Relaxed structures: Li2PdAl

In Li2PdAl, every Li atom was replaced by Mg, Zn or Ag. Each began in the structure of Li2PdAl, and the atoms and the lattice relaxed within its symmetry.

Li2PdAl (F-43m), relaxed in PBEsol (VASP):
{"group": "F-43m", "cell": {"a": 6.037}, "sites": [["Al", "4a", 0, 0, 0], ["Li", "4b", 0, 0, 0.5], ["Li", "4c", 0.25, 0.25, 0.25], ["Pd", "4d", 0.25, 0.25, 0.75]]}

Li2PdAl (F-43m), relaxed in revPBE (Quantum ESPRESSO):
{"group": "F-43m", "cell": {"a": 6.154}, "sites": [["Al", "4a", 0, 0, 0], ["Li", "4b", 0, 0, 0.5], ["Li", "4c", 0.25, 0.25, 0.25], ["Pd", "4d", 0.25, 0.25, 0.75]]}

Li2PdAl (F-43m), relaxed in vdW-DF (SIESTA):
{"group": "F-43m", "cell": {"a": 6.219}, "sites": [["Al", "4a", 0, 0, 0], ["Li", "4b", 0, 0, 0.5], ["Li", "4c", 0.25, 0.25, 0.25], ["Pd", "4d", 0.25, 0.25, 0.75]]}

Mg2PdAl (F-43m), relaxed in revPBE (Quantum ESPRESSO):
{"group": "F-43m", "cell": {"a": 6.51}, "sites": [["Al", "4a", 0, 0, 0], ["Mg", "4b", 0, 0, 0.5], ["Mg", "4c", 0.25, 0.25, 0.25], ["Pd", "4d", 0.25, 0.25, 0.75]]}

Mg2PdAl (F-43m), relaxed in r2SCAN (VASP):
{"group": "F-43m", "cell": {"a": 6.406}, "sites": [["Al", "4a", 0, 0, 0], ["Mg", "4b", 0, 0, 0.5], ["Mg", "4c", 0.25, 0.25, 0.25], ["Pd", "4d", 0.25, 0.25, 0.75]]}

Mg2PdAl (F-43m), relaxed in vdW-DF (SIESTA):
{"group": "F-43m", "cell": {"a": 6.563}, "sites": [["Al", "4a", 0, 0, 0], ["Mg", "4b", 0, 0, 0.5], ["Mg", "4c", 0.25, 0.25, 0.25], ["Pd", "4d", 0.25, 0.25, 0.75]]}

Zn2PdAl (F-43m), unstable to distortion according to a learned potential, relaxed in revPBE (Quantum ESPRESSO):
{"group": "F-43m", "cell": {"a": 6.208}, "sites": [["Al", "4a", 0, 0, 0], ["Pd", "4d", 0.25, 0.25, 0.75], ["Zn", "4b", 0, 0, 0.5], ["Zn", "4c", 0.25, 0.25, 0.25]]}

Zn2PdAl (F-43m), unstable to distortion according to a learned potential, relaxed in r2SCAN (VASP):
{"group": "F-43m", "cell": {"a": 6.102}, "sites": [["Al", "4a", 0, 0, 0], ["Pd", "4d", 0.25, 0.25, 0.75], ["Zn", "4b", 0, 0, 0.5], ["Zn", "4c", 0.25, 0.25, 0.25]]}

Zn2PdAl (F-43m), unstable to distortion according to a learned potential, relaxed in vdW-DF (SIESTA):
{"group": "F-43m", "cell": {"a": 6.263}, "sites": [["Al", "4a", 0, 0, 0], ["Pd", "4d", 0.25, 0.25, 0.75], ["Zn", "4b", 0, 0, 0.5], ["Zn", "4c", 0.25, 0.25, 0.25]]}

Ag2PdAl (F-43m), relaxed in revPBE (Quantum ESPRESSO):
{"group": "F-43m", "cell": {"a": 6.43}, "sites": [["Ag", "4b", 0, 0, 0.5], ["Ag", "4c", 0.25, 0.25, 0.25], ["Al", "4a", 0, 0, 0], ["Pd", "4d", 0.25, 0.25, 0.75]]}

Ag2PdAl (F-43m), relaxed in r2SCAN (VASP):
{"group": "F-43m", "cell": {"a": 6.327}, "sites": [["Ag", "4b", 0, 0, 0.5], ["Ag", "4c", 0.25, 0.25, 0.25], ["Al", "4a", 0, 0, 0], ["Pd", "4d", 0.25, 0.25, 0.75]]}

Ag2PdAl (F-43m), relaxed in vdW-DF (SIESTA):
{"group": "F-43m", "cell": {"a": 6.517}, "sites": [["Ag", "4b", 0, 0, 0.5], ["Ag", "4c", 0.25, 0.25, 0.25], ["Al", "4a", 0, 0, 0], ["Pd", "4d", 0.25, 0.25, 0.75]]}

Mg2PdAl (F-43m), held on the lattice of Li2PdAl, relaxed in PBEsol (VASP):
{"group": "F-43m", "cell": {"a": 6.037}, "sites": [["Al", "4a", 0, 0, 0], ["Mg", "4b", 0, 0, 0.5], ["Mg", "4c", 0.25, 0.25, 0.25], ["Pd", "4d", 0.25, 0.25, 0.75]]}

Mg2PdAl (F-43m), held on the lattice of Li2PdAl, relaxed in revPBE (Quantum ESPRESSO):
{"group": "F-43m", "cell": {"a": 6.153}, "sites": [["Al", "4a", 0, 0, 0], ["Mg", "4b", 0, 0, 0.5], ["Mg", "4c", 0.25, 0.25, 0.25], ["Pd", "4d", 0.25, 0.25, 0.75]]}

Mg2PdAl (F-43m), held on the lattice of Li2PdAl, relaxed in r2SCAN (VASP):
{"group": "F-43m", "cell": {"a": 6.07}, "sites": [["Al", "4a", 0, 0, 0], ["Mg", "4b", 0, 0, 0.5], ["Mg", "4c", 0.25, 0.25, 0.25], ["Pd", "4d", 0.25, 0.25, 0.75]]}

Mg2PdAl (F-43m), held on the lattice of Li2PdAl, relaxed in vdW-DF (SIESTA):
{"group": "F-43m", "cell": {"a": 6.219}, "sites": [["Al", "4a", 0, 0, 0], ["Mg", "4b", 0, 0, 0.5], ["Mg", "4c", 0.25, 0.25, 0.25], ["Pd", "4d", 0.25, 0.25, 0.75]]}
